Relaxed structures: IrCu2O5

In IrCu2O5, one O atom in 30 (2-fold site) was replaced by N, S or Se. All runs used one cell of 48 atoms, in which the atoms and the lattice relaxed.

IrCu2O5 (C2/c), relaxed in r2SCAN:
{"group": "C2/c", "cell": {"a": 9.624, "b": 5.356, "c": 6.979, "beta": 112.53}, "sites": [["Cu", "8f", 0.1288, 0.4728, 0.2191], ["Ir", "4a", 0, 0, 0], ["O", "4e", 0, 0.16, 0.75], ["O", "8f", 0.0747, 0.3359, 0.4506], ["O", "8f", 0.1923, 0.1344, 0.1451]]}

IrCu2O5 (C2/c), relaxed in PBEsol:
{"group": "C2/c", "cell": {"a": 9.632, "b": 5.314, "c": 6.961, "beta": 112.07}, "sites": [["Cu", "8f", 0.1301, 0.4744, 0.2216], ["Ir", "4a", 0, 0, 0], ["O", "4e", 0, 0.1624, 0.75], ["O", "8f", 0.0751, 0.3354, 0.4513], ["O", "8f", 0.1908, 0.1369, 0.1431]]}

N substituting for O (2-fold site) in IrCu2O5 (C2/c), 1 in 30, relaxed in r2SCAN:
48
Lattice="2.6528 0 -6.4641 4.8058 -8.037 -0.0159 -4.8058 -8.037 0.0159" pbc="T T T"
Ir 2.652 -10.721 -6.461
Ir -2.134 -8.039 -6.44
Ir 2.632 -5.382 -6.441
O 1.83 -14.277 -6.122
O 1.779 -8.936 -6.134
O 1.822 -3.545 -6.146
O 4.134 -10.023 -5.558
O 4.194 -4.592 -5.59
O -0.65 -7.312 -5.536
Cu 3.31 -13.531 -5.055
Cu 3.296 -8.201 -5.059
Cu 3.325 -2.849 -5.069
O 1.99 -11.576 -4.848
N 1.99 -5.913 -4.848
O 1.99 -0.851 -4.848
Cu 0.669 -13.531 -4.641
Cu 0.684 -8.201 -4.638
Cu 0.654 -2.849 -4.627
O 4.629 -7.312 -4.161
O -0.155 -10.023 -4.138
O -0.214 -4.592 -4.107
O 2.149 -14.277 -3.574
O 2.201 -8.936 -3.562
O 2.157 -3.545 -3.55
Ir 6.113 -8.039 -3.256
Ir 1.347 -5.382 -3.255
Ir 1.327 -10.721 -3.235
O 0.465 -12.519 -2.913
O 0.494 -7.195 -2.925
O 0.456 -1.793 -2.914
O 2.763 -11.434 -2.272
O -2.046 -8.766 -2.279
O 2.772 -6.115 -2.206
Cu 1.979 -13.261 -1.84
Cu 1.995 -7.911 -1.807
Cu 1.97 -2.548 -1.815
O 0.663 -15.21 -1.616
O 0.663 -9.837 -1.616
O 0.663 -4.493 -1.616
Cu -0.653 -13.261 -1.392
Cu -0.668 -7.911 -1.425
Cu -0.644 -2.548 -1.417
O -1.436 -11.434 -0.96
O 3.372 -8.766 -0.953
O -1.446 -6.115 -1.026
O 0.862 -12.519 -0.319
O 0.833 -7.195 -0.307
O 0.87 -1.793 -0.318

N substituting for O (2-fold site) in IrCu2O5 (C2/c), 1 in 30, relaxed in PBEsol:
48
Lattice="2.6222 0 -6.4623 4.8123 -7.9376 0.0095 -4.8123 -7.9376 -0.0095" pbc="T T T"
Ir 2.627 -10.58 -6.458
Ir -2.174 -7.942 -6.466
Ir 2.604 -5.32 -6.437
O 1.79 -14.1 -6.134
O 1.755 -8.812 -6.149
O 1.772 -3.519 -6.138
O 4.094 -9.86 -5.55
O -0.698 -7.194 -5.567
O 4.135 -4.536 -5.592
Cu 3.294 -13.353 -5.025
Cu 3.268 -8.056 -5.022
Cu 3.303 -2.795 -5.036
O 1.967 -11.442 -4.847
N 1.967 -5.986 -4.847
O 1.967 -0.854 -4.847
Cu 0.639 -13.353 -4.669
Cu 0.665 -8.056 -4.672
Cu 0.631 -2.795 -4.657
O -0.161 -9.86 -4.143
O 4.631 -7.194 -4.126
O -0.202 -4.536 -4.101
O 2.143 -14.1 -3.56
O 2.161 -3.519 -3.556
O 2.178 -8.812 -3.545
Ir 1.33 -5.32 -3.256
Ir 1.307 -10.58 -3.236
Ir 6.108 -7.942 -3.228
O 0.441 -12.36 -2.924
O 0.46 -7.1 -2.919
O 0.442 -1.779 -2.929
O 2.744 -11.31 -2.287
O -2.07 -8.687 -2.306
O 2.751 -6.039 -2.221
Cu 1.976 -13.1 -1.811
Cu 1.991 -7.826 -1.78
Cu 1.969 -2.539 -1.791
O 0.656 -15.012 -1.616
O 0.656 -9.702 -1.616
O 0.656 -4.393 -1.616
Cu -0.68 -7.826 -1.451
Cu -0.665 -13.1 -1.42
Cu -0.658 -2.539 -1.44
O -1.44 -6.039 -1.01
O -1.433 -11.31 -0.945
O 3.381 -8.687 -0.925
O 0.87 -12.36 -0.307
O 0.851 -7.1 -0.312
O 0.869 -1.779 -0.302

S substituting for O (2-fold site) in IrCu2O5 (C2/c), 1 in 30, relaxed in r2SCAN:
48
Lattice="2.7219 0 -6.5746 4.8318 -8.058 -0.0565 -4.8318 -8.058 0.0565" pbc="T T T"
O 1.933 -8.982 -6.285
O 1.883 -14.301 -6.23
O 1.878 -3.557 -6.228
O 4.239 -4.61 -5.693
O 4.223 -10.012 -5.643
O -0.679 -7.35 -5.572
Cu 3.354 -2.829 -5.178
Cu 3.365 -13.572 -5.135
Cu 3.437 -8.299 -5.133
O 2.041 -11.564 -4.931
S 2.041 -6.455 -4.931
O 2.041 -0.813 -4.931
Cu 0.718 -13.572 -4.727
Cu 0.646 -8.299 -4.729
Cu 0.729 -2.829 -4.683
O 4.762 -7.35 -4.29
O -0.141 -10.012 -4.219
O -0.156 -4.61 -4.169
O 2.199 -14.301 -3.631
O 2.15 -8.982 -3.577
O 2.205 -3.557 -3.634
Ir 1.342 -10.771 -3.281
Ir -3.445 -8.058 -3.224
Ir 1.33 -5.322 -3.196
O 0.478 -12.579 -2.973
O 0.543 -1.783 -2.962
O 0.467 -7.149 -2.851
O 2.804 -11.476 -2.345
O -1.974 -8.797 -2.277
O 2.768 -6.034 -2.184
Cu 1.986 -13.278 -1.897
Cu 1.972 -7.927 -1.897
Cu 2.025 -2.511 -1.833
O 0.68 -15.295 -1.644
O 0.68 -9.968 -1.644
O 0.68 -4.293 -1.644
Cu -0.665 -2.511 -1.455
Cu -0.625 -13.278 -1.39
Cu -0.611 -7.927 -1.39
O -1.407 -6.034 -1.104
O 3.334 -8.797 -1.01
O -1.443 -11.476 -0.942
O 0.894 -7.149 -0.436
O 0.883 -12.579 -0.315
O 0.817 -1.783 -0.325
Ir 4.806 -8.058 -0.063
Ir 0.031 -5.322 -0.091
Ir 0.019 -10.771 -0.006

S substituting for O (2-fold site) in IrCu2O5 (C2/c), 1 in 30, relaxed in PBEsol:
48
Lattice="2.6908 0 -6.5603 4.8325 -8.0129 -0.0333 -4.8325 -8.0129 0.0333" pbc="T T T"
O 1.893 -8.939 -6.273
O 1.854 -14.225 -6.227
O 1.847 -3.532 -6.227
O 4.194 -4.578 -5.678
O 4.184 -9.953 -5.632
O -0.715 -7.292 -5.58
Cu 3.348 -13.492 -5.1
Cu 3.416 -8.246 -5.103
Cu 3.335 -2.808 -5.142
O 2.018 -11.52 -4.92
S 2.018 -6.438 -4.92
O 2.018 -0.818 -4.92
Cu 0.688 -13.492 -4.74
Cu 0.62 -8.246 -4.737
Cu 0.701 -2.808 -4.698
O 4.751 -7.292 -4.26
O -0.147 -9.953 -4.208
O -0.158 -4.578 -4.162
O 2.182 -14.225 -3.614
O 2.143 -8.939 -3.568
O 2.189 -3.532 -3.614
Ir 1.329 -10.714 -3.274
Ir -3.465 -8.011 -3.24
Ir 1.315 -5.29 -3.188
O 0.466 -12.501 -2.97
O 0.519 -1.767 -2.963
O 0.461 -7.107 -2.854
O 2.793 -11.423 -2.35
O -1.996 -8.756 -2.304
O 2.754 -6.011 -2.194
Cu 1.981 -13.208 -1.871
Cu 1.98 -7.886 -1.873
Cu 2.017 -2.501 -1.808
O 0.673 -15.199 -1.64
O 0.673 -9.902 -1.64
O 0.673 -4.258 -1.64
Cu -0.672 -2.501 -1.472
Cu -0.636 -13.208 -1.409
Cu -0.635 -7.886 -1.407
O -1.409 -6.011 -1.086
O 3.341 -8.756 -0.976
O -1.448 -11.423 -0.93
O 0.884 -7.107 -0.426
O 0.879 -12.501 -0.31
O 0.826 -1.767 -0.317
Ir 0.03 -5.29 -0.093
Ir 0.017 -10.714 -0.006
Ir 4.81 -8.011 -0.04

Se substituting for O (2-fold site) in IrCu2O5 (C2/c), 1 in 30, relaxed in r2SCAN:
48
Lattice="2.7477 0 -6.6101 4.8399 -8.1143 -0.0725 -4.8399 -8.1143 0.0725" pbc="T T T"
O 1.906 -14.403 -6.268
O 2 -9.06 -6.328
O 1.906 -3.575 -6.27
O 4.272 -10.103 -5.681
O 4.243 -4.65 -5.699
O -0.686 -7.421 -5.567
Cu 3.384 -13.678 -5.161
Cu 3.509 -8.418 -5.175
Cu 3.363 -2.849 -5.224
O 2.061 -11.633 -4.958
Se 2.061 -6.576 -4.958
O 2.061 -0.802 -4.958
Cu 0.737 -13.678 -4.755
Cu 0.613 -8.418 -4.74
Cu 0.759 -2.849 -4.691
O 4.808 -7.421 -4.349
O -0.151 -10.103 -4.235
O -0.121 -4.65 -4.216
O 2.216 -14.403 -3.647
O 2.121 -9.06 -3.587
O 2.215 -3.575 -3.645
Ir 1.348 -10.863 -3.294
Ir -3.425 -8.112 -3.22
Ir 1.327 -5.32 -3.159
O 0.496 -12.678 -2.984
O 0.577 -1.781 -2.975
O 0.463 -7.158 -2.836
O 2.829 -11.551 -2.372
O -1.945 -8.85 -2.272
O 2.788 -6.048 -2.202
Cu 1.993 -13.364 -1.929
Cu 1.96 -7.975 -1.924
Cu 2.049 -2.497 -1.843
O 0.687 -15.426 -1.653
O 0.687 -10.084 -1.653
O 0.687 -4.252 -1.653
Cu -0.675 -2.497 -1.462
Cu -0.619 -13.364 -1.376
Cu -0.586 -7.975 -1.381
O -1.414 -6.048 -1.103
O 3.319 -8.85 -1.033
O -1.455 -11.551 -0.934
O 0.911 -7.158 -0.469
O 0.878 -12.678 -0.321
O 0.797 -1.781 -0.33
Ir 4.799 -8.112 -0.085
Ir 0.046 -5.32 -0.146
Ir 0.026 -10.863 -0.011

Se substituting for O (2-fold site) in IrCu2O5 (C2/c), 1 in 30, relaxed in PBEsol:
48
Lattice="2.7167 0 -6.5927 4.8406 -8.0715 -0.0492 -4.8406 -8.0715 0.0492" pbc="T T T"
O 1.878 -14.332 -6.261
O 1.956 -9.02 -6.309
O 1.877 -3.549 -6.264
O 4.233 -10.054 -5.67
O 4.204 -4.62 -5.687
O -0.72 -7.364 -5.576
Cu 3.343 -2.831 -5.185
Cu 3.368 -13.603 -5.124
Cu 3.49 -8.375 -5.136
O 2.038 -11.597 -4.945
Se 2.038 -6.557 -4.945
O 2.038 -0.806 -4.945
Cu 0.707 -13.603 -4.765
Cu 0.585 -8.375 -4.753
Cu 0.733 -2.831 -4.704
O 4.795 -7.364 -4.313
O -0.158 -10.054 -4.219
O -0.129 -4.62 -4.202
O 2.197 -14.332 -3.628
O 2.119 -9.02 -3.58
O 2.198 -3.549 -3.625
Ir 1.335 -10.811 -3.287
Ir -3.445 -8.067 -3.235
Ir 1.311 -5.289 -3.149
O 0.484 -12.605 -2.98
O 0.551 -1.764 -2.975
O 0.461 -7.118 -2.839
O 2.816 -11.5 -2.374
O -1.969 -8.809 -2.297
O 2.768 -6.025 -2.203
Cu 1.988 -13.299 -1.9
Cu 1.97 -7.935 -1.901
Cu 2.039 -2.484 -1.814
O 0.679 -15.332 -1.648
O 0.679 -10.019 -1.648
O 0.679 -4.211 -1.648
Cu -0.681 -2.484 -1.482
Cu -0.63 -13.299 -1.397
Cu -0.612 -7.935 -1.395
O -1.409 -6.025 -1.094
O 3.327 -8.809 -0.999
O -1.458 -11.5 -0.923
O 0.897 -7.118 -0.458
O 0.874 -12.605 -0.317
O 0.807 -1.764 -0.322
Ir 4.804 -8.067 -0.061
Ir 0.047 -5.289 -0.147
Ir 0.023 -10.811 -0.01
